Relaxed structures: TlFeBr3

Films of TlFeBr3 with (001) faces were cut to different thicknesses. Each has the bulk's composition, and bare surfaces. The in-plane lattice was held at the bulk's, and all atoms relaxed.

TlFeBr3 (Pnma), spin-polarized, relaxed in HSE06:
{"group": "Pnma", "cell": {"a": 9.525, "b": 4.034, "c": 15.269}, "sites": [["Br", "4c", 0.0213, 0.75, 0.4023], ["Br", "4c", 0.1805, 0.75, 0.9949], ["Br", "4c", 0.2347, 0.25, 0.2026], ["Fe", "4c", 0.1585, 0.75, 0.5509], ["Tl", "4c", 0.0406, 0.25, 0.8287]]}

TlFeBr3 (Pnma), spin-polarized, relaxed in r2SCAN:
{"group": "Pnma", "cell": {"a": 9.37, "b": 4.009, "c": 15.044}, "sites": [["Br", "4c", 0.0231, 0.75, 0.4006], ["Br", "4c", 0.1789, 0.75, 0.9952], ["Br", "4c", 0.2307, 0.25, 0.204], ["Fe", "4c", 0.1591, 0.75, 0.5518], ["Tl", "4c", 0.0515, 0.25, 0.8292]]}

The (001) surface of TlFeBr3 (Pnma), 7.5 Å film, spin-polarized, relaxed in HSE06:
10
Lattice="9.5239 0 0 0 4.0353 0 0 0 19.1223" pbc="T T F"
Br 6.978 1.009 6.5
Tl 4.67 3.026 7.118
Br 0.23 3.026 8.056
Fe 8.089 1.009 8.765
Br 3.035 1.009 9.462
Br 6.489 3.026 9.66
Fe 1.435 3.026 10.358
Br 9.294 1.009 11.066
Tl 4.853 1.009 12.005
Br 2.546 3.026 12.622

The (001) surface of TlFeBr3 (Pnma), 7.5 Å film, spin-polarized, relaxed in PBEsol:
10
Lattice="9.1204 0 0 0 3.7977 0 0 0 19.1223" pbc="T T F"
Br 6.673 0.949 6.528
Tl 4.366 2.848 7.097
Br 0.286 2.848 8.011
Fe 7.823 0.949 8.768
Br 2.937 0.949 9.52
Br 6.183 2.848 9.602
Fe 1.297 2.848 10.355
Br 8.834 0.949 11.112
Tl 4.755 0.949 12.025
Br 2.447 2.848 12.595

The (001) surface of TlFeBr3 (Pnma), 7.5 Å film, spin-polarized, relaxed in r2SCAN:
10
Lattice="9.3733 0 0 0 4.0093 0 0 0 19.1223" pbc="T T F"
Br 6.846 1.002 6.523
Tl 4.509 3.007 7.141
Br 0.239 3.007 8.061
Fe 7.95 1.002 8.762
Br 3.014 1.002 9.467
Br 6.359 3.007 9.655
Fe 1.423 3.007 10.361
Br 9.135 1.002 11.061
Tl 4.864 1.002 11.981
Br 2.527 3.007 12.599

The (001) surface of TlFeBr3 (Pnma), 15.1 Å film, spin-polarized, relaxed in HSE06:
20
Lattice="9.5239 0 0 0 4.0353 0 0 0 26.6593" pbc="T T F"
Br 6.922 1.009 6.44
Tl 4.609 3.026 7.108
Br 0.201 3.026 7.991
Fe 8.046 1.009 8.684
Br 3.031 1.009 9.444
Br 6.481 3.026 9.617
Fe 1.468 3.026 10.261
Br 9.291 1.009 10.989
Tl 5.093 1.009 12.166
Br 2.478 3.026 12.596
Br 7.24 3.026 14.064
Tl 0.331 1.009 14.493
Br 4.529 1.009 15.67
Fe 6.23 3.026 16.398
Br 1.719 3.026 17.042
Br 7.793 1.009 17.215
Fe 3.284 1.009 17.976
Br 4.963 3.026 18.669
Tl 9.371 3.026 19.552
Br 2.16 1.009 20.219

The (001) surface of TlFeBr3 (Pnma), 15.1 Å film, spin-polarized, relaxed in PBEsol:
20
Lattice="9.1204 0 0 0 3.7977 0 0 0 26.6593" pbc="T T F"
Br 6.612 0.949 6.513
Tl 4.295 2.848 7.138
Br 0.255 2.848 7.99
Fe 7.777 0.949 8.723
Br 2.927 0.949 9.549
Br 6.174 2.848 9.604
Fe 1.314 2.848 10.317
Br 8.826 0.949 11.081
Tl 5.006 0.949 12.182
Br 2.417 2.848 12.611
Br 6.977 2.848 14.048
Tl 0.445 0.949 14.478
Br 4.265 0.949 15.578
Fe 5.874 2.848 16.342
Br 7.487 0.949 17.11
Br 1.614 2.848 17.056
Fe 3.217 0.949 17.937
Br 4.816 2.848 18.67
Tl 8.855 2.848 19.522
Br 2.051 0.949 20.146

The (001) surface of TlFeBr3 (Pnma), 15.1 Å film, spin-polarized, relaxed in r2SCAN:
20
Lattice="9.3733 0 0 0 4.0093 0 0 0 26.6593" pbc="T T F"
Br 6.793 1.002 6.518
Tl 4.449 3.007 7.186
Br 0.206 3.007 8.055
Fe 7.903 1.002 8.74
Br 2.998 1.002 9.502
Br 6.351 3.007 9.666
Fe 1.448 3.007 10.322
Br 9.125 1.002 11.05
Tl 5.114 1.002 12.175
Br 2.478 3.007 12.625
Br 7.165 3.007 14.034
Tl 0.428 1.002 14.485
Br 4.439 1.002 15.609
Fe 6.135 3.007 16.337
Br 1.665 3.007 16.993
Br 7.684 1.002 17.157
Fe 3.217 1.002 17.92
Br 4.893 3.007 18.604
Tl 9.135 3.007 19.473
Br 2.106 1.002 20.141

The (001) surface of TlFeBr3 (Pnma), 22.6 Å film, spin-polarized, relaxed in HSE06:
30
Lattice="9.5239 0 0 0 4.0353 0 0 0 34.1963" pbc="T T F"
Br 6.94 1.009 6.391
Tl 4.625 3.026 7.056
Br 0.22 3.026 7.94
Fe 8.066 1.009 8.633
Br 3.048 1.009 9.394
Br 6.498 3.026 9.566
Fe 1.482 3.026 10.212
Br 9.31 1.009 10.939
Tl 5.11 1.009 12.105
Br 2.5 3.026 12.544
Br 7.284 3.026 14.002
Tl 0.382 1.009 14.475
Br 4.557 1.009 15.607
Fe 6.274 3.026 16.321
Br 1.718 3.026 17.021
Br 7.806 1.009 17.176
Fe 3.249 1.009 17.875
Br 4.967 3.026 18.589
Tl 9.142 3.026 19.721
Br 2.24 1.009 20.194
Br 7.024 1.009 21.652
Tl 4.414 3.026 22.092
Br 0.214 3.026 23.257
Fe 8.041 1.009 23.984
Br 3.025 1.009 24.631
Br 6.476 3.026 24.802
Fe 1.458 3.026 25.563
Br 9.304 1.009 26.257
Tl 4.899 1.009 27.14
Br 2.584 3.026 27.806

The (001) surface of TlFeBr3 (Pnma), 22.6 Å film, spin-polarized, relaxed in PBEsol:
30
Lattice="9.1204 0 0 0 3.7977 0 0 0 34.1963" pbc="T T F"
Br 6.626 0.949 6.518
Tl 4.31 2.848 7.138
Br 0.27 2.848 7.988
Fe 7.795 0.949 8.728
Br 2.942 0.949 9.549
Br 6.19 2.848 9.606
Fe 1.326 2.848 10.315
Br 8.843 0.949 11.084
Tl 5.024 0.949 12.175
Br 2.437 2.848 12.608
Br 7.025 2.848 14.031
Tl 0.506 0.949 14.508
Br 4.295 0.949 15.559
Fe 5.923 2.848 16.299
Br 7.499 0.949 17.114
Br 1.621 2.848 17.082
Fe 3.197 0.949 17.897
Br 4.825 2.848 18.637
Tl 8.614 2.848 19.689
Br 2.095 0.949 20.166
Br 6.683 0.949 21.588
Tl 4.096 2.848 22.021
Br 0.277 2.848 23.113
Fe 7.794 0.949 23.881
Br 2.931 0.949 24.59
Br 6.178 2.848 24.647
Fe 1.325 2.848 25.469
Br 8.85 0.949 26.208
Tl 4.81 0.949 27.059
Br 2.494 2.848 27.678

The (001) surface of TlFeBr3 (Pnma), 22.6 Å film, spin-polarized, relaxed in r2SCAN:
30
Lattice="9.3733 0 0 0 4.0093 0 0 0 34.1963" pbc="T T F"
Br 6.807 1.002 6.527
Tl 4.461 3.007 7.192
Br 0.222 3.007 8.059
Fe 7.92 1.002 8.746
Br 3.013 1.002 9.507
Br 6.366 3.007 9.672
Fe 1.46 3.007 10.326
Br 9.141 1.002 11.056
Tl 5.13 1.002 12.173
Br 2.497 3.007 12.629
Br 7.204 3.007 14.028
Tl 0.475 1.002 14.519
Br 4.468 1.002 15.604
Fe 6.183 3.007 16.32
Br 1.676 3.007 17.026
Br 7.697 1.002 17.17
Fe 3.19 1.002 17.877
Br 4.905 3.007 18.592
Tl 8.899 3.007 19.677
Br 2.169 1.002 20.169
Br 6.877 1.002 21.567
Tl 4.243 3.007 22.023
Br 0.232 3.007 23.14
Fe 7.913 1.002 23.87
Br 3.007 1.002 24.524
Br 6.361 3.007 24.689
Fe 1.453 3.007 25.45
Br 9.151 1.002 26.137
Tl 4.912 1.002 27.004
Br 2.566 3.007 27.669
